Computed properties of TiCr2NbO8 (C222)

TiCr2NbO8 was built from TiV2NbO8 (C222; itself made from TiO2 by substitution) by replacing V by Cr.

The geometry is from r2SCAN (VASP, 520 eV cutoff) under symmetry constraints. Values from PBEsol (VASP) and the machine-learned potential SevenNet-l3i5 follow a separate relaxation.

Computing times, on virtual CPUs of a shared AMD EPYC server
Method | k-points | One run
r2SCAN (VASP) | 7×7×6 | 3.7 min on 16 CPUs
PBEsol (VASP) | 7×7×6 | 4.2 min on 8 CPUs
HSE06 (VASP) | 4×4×4 | 93 min on 16 CPUs
HSEsol (VASP) | 4×4×4 | 94 min on 16 CPUs
SevenNet-l3i5 | n/a | 1.2 s on 1 CPU
One run is the wall time to compute the 12-atom cell from scratch, at fixed geometry with those k-points, plus any analysis of its bands, orbitals and charges, which differs between methods.

A machine-learned potential finds that this structure, once disturbed, distorts and gains at least 5 meV per atom. The density of states is a broadened average over interpolated bands, and can be 20% or more from the value at the Fermi level itself. Bulk TiCr2NbO8 was computed with parallel spins. At its relaxed geometry under PBEsol, one antiparallel start ends about 120 meV per magnetic atom higher, and no other order was tried.

The crystal is orthorhombic (C222). Its primitive cell in fractional coordinates:
a, b, c = 5.462, 5.462, 5.37 Å; α, β, γ = 90°, 90°, 120.98°
O 0.711 0.289 0.5
O 0.2063 0.2914 0.7533
O 0.289 0.711 0.5
O 0.7937 0.7086 0.7533
O 0.2108 0.7892 0
O 0.7086 0.7937 0.2467
O 0.7892 0.2108 0
O 0.2914 0.2063 0.2467
Ti 0 0 0
Cr 0 0.5 0.7603
Cr 0.5 0 0.2397
Nb 0.5 0.5 0.5

Method | Formation energy (eV/atom) | Spin moment per atom (μB) | Volume per atom (Å³) | Density of states within 0.4 eV of E_F (states/eV per atom)
r2SCAN | −2.695 | 0.42 | 11.45 | 0.18
PBEsol | −2.472 | 0.42 | 11.32 | 0.30
SevenNet-l3i5 | n/a | n/a | 11.98 | n/a

It has no band gap in r2SCAN, and the states at the Fermi level are mainly Cr d and O p. PBEsol+DMFT in the program w2dynamics has no result, as its self-consistent loop didn't settle.

At 0 K, SevenNet-l3i5 finds it unstable, with imaginary vibration at the zone centre (down to 256i cm⁻¹).